Relaxed structures: HfWC

The outermost plane of Hf on both faces of a (11-20) film of HfWC was replaced by Zr, Nb or Ta. The film has 15 atoms in its cell. They relaxed, at the in-plane lattice that an earlier step gave it.

A (11-20) film of HfWC, about 8 Å thick, relaxed in PBEsol (GPAW):
15
Lattice="4.9937 0 0 0 5.3622 0 0 0 19.1917" pbc="T T F"
Hf 3.821 0.919 6.453
C 0.141 2.714 6.544
W 1.223 4.37 6.77
C 0.008 0.039 8.048
Hf 3.628 3.587 7.996
W 1.217 1.78 8.052
Hf 3.685 0.897 9.596
C 0.028 2.684 9.596
W 1.179 4.456 9.596
C 0.008 0.039 11.143
W 1.217 1.78 11.14
Hf 3.628 3.587 11.195
W 1.223 4.37 12.422
C 0.141 2.714 12.648
Hf 3.821 0.919 12.738

A (11-20) film of HfWC, about 8 Å thick, relaxed in rev-vdW-DF2 (CP2K):
15
Lattice="4.9937 0 0 0 5.3622 0 0 0 19.1917" pbc="T T F"
Hf 3.828 0.914 6.423
C 0.135 2.712 6.531
W 1.226 4.378 6.74
C 4.99 0.038 8.04
W 1.226 1.779 8.042
Hf 3.627 3.585 7.989
Hf 3.688 0.899 9.596
C 0.022 2.684 9.596
W 1.183 4.458 9.596
C 4.99 0.038 11.152
W 1.226 1.779 11.15
Hf 3.627 3.585 11.202
W 1.226 4.378 12.452
C 0.135 2.712 12.661
Hf 3.828 0.914 12.769

A (11-20) film of HfWC, about 8 Å thick, with Zr for the outermost Hf, relaxed in PBEsol (GPAW):
15
Lattice="4.9937 0 0 0 5.3622 0 0 0 19.2854" pbc="T T F"
Zr 3.879 0.911 6.439
C 0.151 2.727 6.595
W 1.221 4.384 6.823
Hf 3.618 3.584 8.045
C 4.987 0.035 8.102
W 1.199 1.775 8.107
Hf 3.665 0.893 9.643
C 0.013 2.679 9.643
W 1.166 4.45 9.643
C 4.987 0.035 11.184
W 1.199 1.775 11.179
Hf 3.618 3.584 11.24
W 1.221 4.384 12.463
C 0.151 2.727 12.691
Zr 3.879 0.911 12.847

A (11-20) film of HfWC, about 8 Å thick, with Zr for the outermost Hf, relaxed in rev-vdW-DF2 (CP2K):
15
Lattice="4.9937 0 0 0 5.3622 0 0 0 19.2854" pbc="T T F"
Zr 3.866 0.905 6.399
C 0.151 2.733 6.58
W 1.227 4.396 6.794
Hf 3.62 3.582 8.039
C 4.981 0.03 8.097
W 1.208 1.773 8.094
Hf 3.669 0.892 9.643
C 0.008 2.677 9.643
W 1.175 4.448 9.643
C 4.981 0.03 11.188
W 1.208 1.773 11.192
Hf 3.62 3.582 11.247
W 1.227 4.396 12.492
C 0.151 2.733 12.705
Zr 3.866 0.905 12.886

A (11-20) film of HfWC, about 8 Å thick, with Nb for the outermost Hf, relaxed in PBEsol (GPAW):
15
Lattice="4.9937 0 0 0 5.3622 0 0 0 19.2854" pbc="T T F"
Nb 3.89 0.953 6.609
C 0.106 2.693 6.577
W 1.204 4.381 6.807
Hf 3.614 3.594 8.037
C 0.017 0.022 8.114
W 1.222 1.769 8.074
Hf 3.676 0.912 9.643
C 0.031 2.678 9.643
W 1.155 4.441 9.643
C 0.017 0.022 11.172
W 1.222 1.769 11.211
Hf 3.614 3.594 11.249
W 1.204 4.381 12.478
Nb 3.89 0.953 12.676
C 0.106 2.693 12.709

A (11-20) film of HfWC, about 8 Å thick, with Nb for the outermost Hf, relaxed in rev-vdW-DF2 (CP2K):
15
Lattice="4.9937 0 0 0 5.3622 0 0 0 19.2854" pbc="T T F"
Nb 3.877 0.938 6.57
C 0.105 2.704 6.567
W 1.208 4.398 6.779
Hf 3.615 3.594 8.029
C 0.012 0.017 8.113
W 1.232 1.763 8.061
Hf 3.68 0.912 9.643
C 0.025 2.677 9.643
W 1.167 4.437 9.643
C 0.012 0.017 11.172
W 1.232 1.763 11.224
Hf 3.615 3.594 11.256
W 1.208 4.398 12.506
Nb 3.877 0.938 12.715
C 0.105 2.704 12.718

A (11-20) film of HfWC, about 8 Å thick, with Ta for the outermost Hf, relaxed in PBEsol (GPAW):
15
Lattice="4.9937 0 0 0 5.3622 0 0 0 19.2854" pbc="T T F"
C 0.094 2.678 6.572
Ta 3.829 0.956 6.652
W 1.214 4.369 6.796
Hf 3.624 3.6 8.036
C 0.031 0.027 8.101
W 1.245 1.771 8.059
Hf 3.698 0.919 9.643
C 0.043 2.687 9.643
W 1.154 4.447 9.643
C 0.031 0.027 11.185
W 1.245 1.771 11.227
Hf 3.624 3.6 11.249
W 1.214 4.369 12.489
Ta 3.829 0.956 12.634
C 0.094 2.678 12.713

A (11-20) film of HfWC, about 8 Å thick, with Ta for the outermost Hf, relaxed in rev-vdW-DF2 (CP2K):
15
Lattice="4.9937 0 0 0 5.3622 0 0 0 19.2854" pbc="T T F"
Ta 3.842 0.943 6.616
C 0.087 2.681 6.565
W 1.215 4.387 6.77
Hf 3.622 3.599 8.028
C 0.016 0.026 8.1
W 1.256 1.765 8.052
Hf 3.697 0.921 9.643
C 0.034 2.686 9.643
W 1.161 4.447 9.643
C 0.016 0.026 11.185
W 1.256 1.765 11.234
Hf 3.622 3.599 11.257
W 1.215 4.387 12.516
Ta 3.842 0.943 12.669
C 0.087 2.681 12.72
